Relaxed structures: Ta2Nb

Films of Ta2Nb with (10-10) faces were cut to different thicknesses. Each has the bulk's composition, and bare surfaces. Indices refer to the conventional cell of the ordered crystal (P-3m1). On the cubic axes of the simpler crystal in which Nb and Ta aren't told apart, (10-10) is of the type {211}. The in-plane lattice was held at the bulk's, and all atoms relaxed.

Ta2Nb (P-3m1), relaxed in r2SCAN (VASP):
{"group": "P-3m1", "cell": {"a": 4.667, "c": 2.874}, "sites": [["Nb", "1a", 0, 0, 0], ["Ta", "2d", "1/3", "2/3", 0.3093]]}

Ta2Nb (P-3m1), relaxed in SCAN (GPAW):
{"group": "P-3m1", "cell": {"a": 4.63, "c": 2.856}, "sites": [["Nb", "1a", 0, 0, 0], ["Ta", "2d", "1/3", "2/3", 0.3121]]}

The (10-10) surface of Ta2Nb (P-3m1), 4.0 Å film, relaxed in r2SCAN (VASP):
3
Lattice="2.8734 0 0 0 4.6665 0 0 0 15.6768" pbc="T T F"
Ta 1.872 0 6.655
Nb 0 2.333 7.838
Ta 1.001 0 9.021

The (10-10) surface of Ta2Nb (P-3m1), 4.0 Å film, relaxed in PBEsol (GPAW):
3
Lattice="2.8487 0 0 0 4.6287 0 0 0 15.6768" pbc="T T F"
Ta 1.87 0 6.654
Nb 0 2.314 7.838
Ta 0.979 0 9.023

The (10-10) surface of Ta2Nb (P-3m1), 8.0 Å film, relaxed in r2SCAN (VASP):
6
Lattice="2.8734 0 0 0 4.6665 0 0 0 19.6919" pbc="T T F"
Ta 1.897 0 6.654
Nb 0.042 2.333 7.821
Ta 0.916 0 9.152
Ta 1.957 2.333 10.54
Nb 2.831 0 11.871
Ta 0.976 2.333 13.038

The (10-10) surface of Ta2Nb (P-3m1), 8.0 Å film, relaxed in PBEsol (GPAW):
6
Lattice="2.8487 0 0 0 4.6287 0 0 0 19.6919" pbc="T T F"
Ta 1.856 0 6.678
Nb 0.037 2.314 7.828
Ta 0.906 0 9.172
Ta 1.943 2.314 10.52
Nb 2.811 0 11.864
Ta 0.993 2.314 13.014

The (10-10) surface of Ta2Nb (P-3m1), 8.0 Å film, relaxed in SCAN (GPAW):
6
Lattice="2.855 0 0 0 4.6305 0 0 0 19.6919" pbc="T T F"
Ta 1.842 0 6.692
Nb 0.024 2.315 7.831
Ta 0.91 0 9.158
Ta 1.945 2.315 10.534
Nb 2.831 0 11.861
Ta 1.013 2.315 13

The (10-10) surface of Ta2Nb (P-3m1), 12.0 Å film, relaxed in r2SCAN (VASP):
9
Lattice="2.8734 0 0 0 4.6665 0 0 0 23.7071" pbc="T T F"
Ta 1.894 0 6.645
Nb 0.048 2.333 7.802
Ta 0.92 0 9.14
Ta 1.971 2.333 10.526
Nb 0 0 11.854
Ta 0.902 2.333 13.181
Ta 1.953 0 14.568
Nb 2.826 2.333 15.905
Ta 0.979 0 17.062

The (10-10) surface of Ta2Nb (P-3m1), 12.0 Å film, relaxed in PBEsol (GPAW):
9
Lattice="2.8487 0 0 0 4.6287 0 0 0 23.7071" pbc="T T F"
Ta 1.847 0 6.684
Nb 0.03 2.314 7.833
Ta 0.909 0 9.172
Ta 1.941 2.314 10.529
Nb 0 0 11.854
Ta 0.907 2.314 13.178
Ta 1.94 0 14.535
Nb 2.819 2.314 15.874
Ta 1.002 0 17.023

The (10-10) surface of Ta2Nb (P-3m1), 12.0 Å film, relaxed in SCAN (GPAW):
9
Lattice="2.855 0 0 0 4.6305 0 0 0 23.7071" pbc="T T F"
Ta 1.855 0 6.692
Nb 0.033 2.315 7.83
Ta 0.92 0 9.157
Ta 1.947 2.315 10.539
Nb 0 0 11.854
Ta 0.908 2.315 13.168
Ta 1.935 0 14.55
Nb 2.822 2.315 15.877
Ta 1 0 17.015

The (10-10) surface of Ta2Nb (P-3m1), 16.1 Å film, relaxed in r2SCAN (VASP):
12
Lattice="2.8734 0 0 0 4.6665 0 0 0 27.7223" pbc="T T F"
Ta 1.919 0 6.624
Nb 0.099 2.333 7.771
Ta 0.961 0 9.129
Ta 2.012 2.333 10.507
Nb 0.025 0 11.835
Ta 0.906 2.333 13.173
Ta 1.968 0 14.549
Nb 2.849 2.333 15.887
Ta 0.862 0 17.216
Ta 1.912 2.333 18.593
Nb 2.774 0 19.951
Ta 0.955 2.333 21.098

The (10-10) surface of Ta2Nb (P-3m1), 16.1 Å film, relaxed in PBEsol (GPAW):
12
Lattice="2.8487 0 0 0 4.6287 0 0 0 27.7223" pbc="T T F"
Ta 1.894 0 6.674
Nb 0.085 2.314 7.819
Ta 0.95 0 9.17
Ta 1.984 2.314 10.526
Nb 0.022 0 11.85
Ta 0.907 2.314 13.18
Ta 1.942 0 14.542
Nb 2.827 2.314 15.872
Ta 0.865 0 17.196
Ta 1.899 2.314 18.552
Nb 2.764 0 19.903
Ta 0.954 2.314 21.048

The (10-10) surface of Ta2Nb (P-3m1), 16.1 Å film, relaxed in SCAN (GPAW):
12
Lattice="2.855 0 0 0 4.6305 0 0 0 27.7223" pbc="T T F"
Ta 1.906 0 6.682
Nb 0.092 2.315 7.817
Ta 0.966 0 9.155
Ta 1.997 2.315 10.532
Nb 0.034 0 11.844
Ta 0.917 2.315 13.174
Ta 1.938 0 14.549
Nb 2.821 2.315 15.878
Ta 0.858 0 17.19
Ta 1.889 2.315 18.567
Nb 2.763 0 19.905
Ta 0.949 2.315 21.041
